Computed properties of Li4ZnFeO4 (P-3m1)

Li4ZnFeO4 was derived from Li2MnO2 (P-3m1) by replacing Mn by Fe, then making a 1 + 1 superlattice of Fe and Zn (0001) planes.

Method
We optimised the atoms and lattice with plane-wave PBEsol in VASP, keeping the symmetry. For comparison we relaxed it with the machine-learned potential PET-OMat-S.

Computing times, on virtual CPUs of a shared server
Method | k-points | One run
PBEsol (VASP) | 12×12×3 | 3.7 min on 4 CPUs
r2SCAN+rVV10 (VASP) | 12×12×3 | 38 min on 8 CPUs
PET-OMat-S | n/a | under 1 s on 1 CPU
One run is the wall time to compute the 10-atom cell from scratch, at fixed geometry with those k-points, plus any analysis of its bands, orbitals and charges, which differs between methods.

The density of states is a broadened average over interpolated bands, and can be 20% or more from the value at the Fermi level itself. The spins were started parallel, and another order may lie lower.

Structure
The crystal is trigonal, P-3m1 (No. 164), with a = 3.100 Å, c = 10.320 Å. Its sites are Li 2d (1/3, 2/3, 0.1795), 2d (2/3, 1/3, 0.3190); O 2d (2/3, 1/3, 0.1193), 2d (1/3, 2/3, 0.3787); Zn 1a (0, 0, 0); Fe 1b (0, 0, 1/2).

Properties
Property | PBEsol | PET-OMat-S
Formation energy (eV/atom) | −1.591 | n/a
Spin moment per atom (μB) | 0.40 | n/a
Volume per atom (Å³) | 8.59 | 9.03
Density of states within 0.4 eV of E_F (states/eV per atom) | 0.18 | n/a

It has no band gap in PBEsol, and the states at the Fermi level are mainly Fe d. In Quantum ESPRESSO, PBEsol converged to another spin state.

Stability
At 0 K, PET-OMat-S finds it unstable against strain.